Relaxed structures: ZnO

One point defect at a time was put into ZnO: Zn vacancy; Cu interstitial; H interstitial. The perfect cell has 36 atoms. Its lattice was held, and the atoms relaxed.

A neutral Cu interstitial in ZnO (P63mc), 36-atom cell, relaxed in PBEsol (VASP):
37
Lattice="-5.2253 4.8562 -2.8037 5.2253 0 -5.6075 -5.2253 -4.8562 -2.8037" pbc="T T T"
O -5.818 -0.001 -9.348
Zn -2.581 -0.011 -9.348
Zn 0.353 -0.188 -7.585
Zn 0.084 -3.283 -7.5
O -3.141 -3.208 -7.483
O -8.389 0.023 -7.463
Zn -5.339 0.002 -7.475
O -3.323 0.024 -7.463
Zn 0.121 3.278 -7.451
Cu -1.739 0.843 -6.99
Zn -2.581 -1.626 -6.551
O -0.59 -1.644 -6.64
O -0.146 1.557 -6.578
O -5.818 -1.621 -6.542
Zn 2.685 -1.645 -6.47
Zn 2.706 1.619 -6.542
O -5.723 1.704 -6.493
Zn -3.61 1.952 -6.35
Zn -0.16 -1.439 -4.787
Zn -5.142 -1.662 -4.701
O -3.154 -1.602 -4.676
O 1.855 -1.437 -4.722
O -8.379 1.624 -4.657
Zn 0.121 1.662 -4.65
O -8.366 -1.61 -4.644
Zn -5.385 1.61 -4.46
O -3.37 1.666 -4.491
Zn -2.54 0.049 -3.797
O -5.762 -3.243 -3.742
Zn -2.555 -3.212 -3.723
O -5.816 -0.097 -3.711
Zn 2.664 0.05 -3.731
O -0.587 0.096 -3.721
O -5.812 3.301 -3.664
Zn -2.561 3.268 -3.699
O -2.987 -0.035 -1.89
Zn 0.067 0.001 -1.869

A neutral H interstitial in ZnO (P63mc), 36-atom cell, relaxed in PBEsol (VASP):
37
Lattice="-5.2253 4.8562 -2.8037 5.2253 0 -5.6075 -5.2253 -4.8562 -2.8037" pbc="T T T"
O -5.835 0.004 -9.38
Zn -2.581 -0.002 -9.338
O -3.174 -3.237 -7.486
Zn 0.069 -3.237 -7.488
Zn -5.289 -0.084 -7.526
Zn 0.116 -0.09 -7.528
O -8.4 0.005 -7.474
O -3.267 -0.034 -7.494
O -3.267 3.271 -7.494
Zn 0.116 3.327 -7.528
O -0.61 -1.623 -6.576
H -1.379 1.619 -6.555
O -5.835 -1.647 -6.523
Zn -2.581 -1.616 -6.548
Zn 2.644 -1.616 -6.534
O -5.716 1.619 -6.54
Zn -3.398 1.619 -6.536
O -0.394 1.619 -6.546
Zn 2.699 1.619 -6.542
O -8.397 -1.625 -4.667
Zn -5.157 -1.627 -4.67
O -3.174 -1.624 -4.67
Zn -0.063 -1.534 -4.722
O -8.4 1.619 -4.678
Zn -5.291 1.619 -4.572
O -3.27 1.619 -4.627
Zn 0.113 1.619 -4.575
O -5.785 -3.237 -3.74
Zn -2.534 -3.237 -3.738
O -5.836 -0.033 -3.724
Zn -2.581 0.005 -3.737
O -0.61 0.028 -3.72
Zn 2.645 -0.003 -3.744
Zn -2.581 3.232 -3.737
O -5.836 3.27 -3.724
O -3.172 0.006 -1.864
Zn 0.068 0.008 -1.866
